Relaxed structures: BaMoP2O8

A uniaxial stress strained BaMoP2O8 along [001]. Positive strain is tensile. The atoms and the rest of the lattice relaxed, so that the only stress is the imposed one.

BaMoP2O8 (C2/m), spin-polarized, relaxed in PBEsol (VASP):
{"group": "C2/m", "cell": {"a": 8.395, "b": 5.267, "c": 7.768, "beta": 94.0}, "sites": [["Ba", "2a", 0, 0, 0], ["Mo", "2c", 0, 0, 0.5], ["O", "4i", 0.1882, 0.5, 0.1057], ["O", "4i", 0.2301, 0, 0.5661], ["O", "8j", 0.0301, 0.26, 0.3137], ["P", "4i", 0.1354, 0.5, 0.2889]]}

BaMoP2O8 (C2/m), -2% uniaxial strain along [001], spin-polarized, relaxed in PBEsol (VASP):
{"group": "C2/m", "cell": {"a": 8.423, "b": 5.304, "c": 7.612, "beta": 93.83}, "sites": [["Ba", "2a", 0, 0, 0], ["Mo", "2c", 0, 0, 0.5], ["O", "4i", 0.1881, 0.5, 0.1009], ["O", "4i", 0.2301, 0, 0.5651], ["O", "8j", 0.0302, 0.2621, 0.3135], ["P", "4i", 0.1357, 0.5, 0.2877]]}

BaMoP2O8 (C2/m), -1% uniaxial strain along [001], spin-polarized, relaxed in PBEsol (VASP):
{"group": "C2/m", "cell": {"a": 8.409, "b": 5.285, "c": 7.69, "beta": 93.92}, "sites": [["Ba", "2a", 0, 0, 0], ["Mo", "2c", 0, 0, 0.5], ["O", "4i", 0.1882, 0.5, 0.1033], ["O", "4i", 0.2302, 0, 0.5656], ["O", "8j", 0.0301, 0.261, 0.3136], ["P", "4i", 0.1355, 0.5, 0.2883]]}

BaMoP2O8 (C2/m), +1% uniaxial strain along [001], spin-polarized, relaxed in PBEsol (VASP):
{"group": "C2/m", "cell": {"a": 8.382, "b": 5.248, "c": 7.845, "beta": 94.07}, "sites": [["Ba", "2a", 0, 0, 0], ["Mo", "2c", 0, 0, 0.5], ["O", "4i", 0.1883, 0.5, 0.1079], ["O", "4i", 0.23, 0, 0.5667], ["O", "8j", 0.0302, 0.2589, 0.3139], ["P", "4i", 0.1353, 0.5, 0.2894]]}

BaMoP2O8 (C2/m), +2% uniaxial strain along [001], spin-polarized, relaxed in PBEsol (VASP):
{"group": "C2/m", "cell": {"a": 8.371, "b": 5.231, "c": 7.923, "beta": 94.14}, "sites": [["Ba", "2a", 0, 0, 0], ["Mo", "2c", 0, 0, 0.5], ["O", "4i", 0.1883, 0.5, 0.1101], ["O", "4i", 0.2298, 0, 0.5674], ["O", "8j", 0.0304, 0.2579, 0.314], ["P", "4i", 0.1353, 0.5, 0.2898]]}

BaMoP2O8 (C2/m), +2% uniaxial strain along [001], other dimensions held, spin-polarized, relaxed in PBEsol (VASP):
{"group": "C2/m", "cell": {"a": 8.396, "b": 5.267, "c": 7.923, "beta": 94.08}, "sites": [["Ba", "2a", 0, 0, 0], ["Mo", "2c", 0, 0, 0.5], ["O", "4i", 0.1882, 0.5, 0.1105], ["O", "4i", 0.2291, 0, 0.5677], ["O", "8j", 0.0315, 0.2587, 0.3151], ["P", "4i", 0.1355, 0.5, 0.2904]]}
